Relaxed structures: Mg2Zn3O5

In Mg2Zn3O5, one O atom in 15 (site 1 of 3) was replaced by N, F or Cl. All runs used one cell of 30 atoms, in which the atoms and the lattice relaxed.

Mg2Zn3O5 (C2/m), relaxed in PBE (VASP):
{"group": "C2/m", "cell": {"a": 9.611, "b": 4.296, "c": 6.798, "beta": 134.8}, "sites": [["Mg", "4i", 0.0994, 0, 0.8019], ["O", "2a", 0, 0, 0], ["O", "4i", 0.1046, 0.5, 0.8076], ["O", "4i", 0.1927, 0, 0.5941], ["Zn", "2b", 0, 0.5, 0], ["Zn", "4i", 0.1976, 0.5, 0.5951]]}

N substituting for O (site 1 of 3) in Mg2Zn3O5 (C2/m), 1 in 15, spin-polarized, relaxed in PBE (VASP):
{"group": "C2/m", "cell": {"a": 9.647, "b": 12.831, "c": 6.805, "beta": 134.73}, "sites": [["Mg", "4i", 0.201, 0.5, 0.6011], ["Mg", "8j", 0.2031, 0.1668, 0.6045], ["N", "2a", 0, 0, 0], ["O", "4g", 0, 0.3296, 0], ["O", "4i", 0.0925, 0.5, 0.788], ["O", "4i", 0.2047, 0, 0.609], ["O", "8j", 0.0989, 0.1678, 0.7907], ["O", "8j", 0.201, 0.3331, 0.5957], ["Zn", "2b", 0, 0.5, 0], ["Zn", "4g", 0, 0.1631, 0], ["Zn", "4i", 0.0993, 0, 0.8048], ["Zn", "8j", 0.1026, 0.3335, 0.8006]]}

F substituting for O (site 1 of 3) in Mg2Zn3O5 (C2/m), 1 in 15, relaxed in PBE (VASP):
{"group": "C2/m", "cell": {"a": 9.638, "b": 13.001, "c": 6.807, "beta": 133.93}, "sites": [["F", "2a", 0, 0, 0], ["Mg", "4i", 0.103, 0, 0.7972], ["Mg", "8j", 0.1026, 0.3338, 0.8031], ["O", "4g", 0, 0.3386, 0], ["O", "4i", 0.115, 0.5, 0.8156], ["O", "4i", 0.1857, 0, 0.5796], ["O", "8j", 0.1044, 0.1658, 0.814], ["O", "8j", 0.1901, 0.3342, 0.5908], ["Zn", "2b", 0, 0.5, 0], ["Zn", "4g", 0, 0.1785, 0], ["Zn", "4i", 0.1788, 0.5, 0.5663], ["Zn", "8j", 0.1948, 0.1667, 0.5886]]}

Cl substituting for O (site 1 of 3) in Mg2Zn3O5 (C2/m), 1 in 15, relaxed in PBE (VASP):
{"group": "C2/m", "cell": {"a": 9.854, "b": 13.034, "c": 6.987, "beta": 134.8}, "sites": [["Cl", "2a", 0, 0, 0], ["Mg", "4i", 0.1144, 0, 0.7867], ["Mg", "8j", 0.1055, 0.3334, 0.8037], ["O", "4g", 0, 0.34, 0], ["O", "4i", 0.1121, 0.5, 0.8207], ["O", "4i", 0.1844, 0, 0.5774], ["O", "8j", 0.1058, 0.1678, 0.811], ["O", "8j", 0.1876, 0.3347, 0.5872], ["Zn", "2b", 0, 0.5, 0], ["Zn", "4g", 0, 0.1862, 0], ["Zn", "4i", 0.1681, 0.5, 0.5455], ["Zn", "8j", 0.1912, 0.1678, 0.58]]}
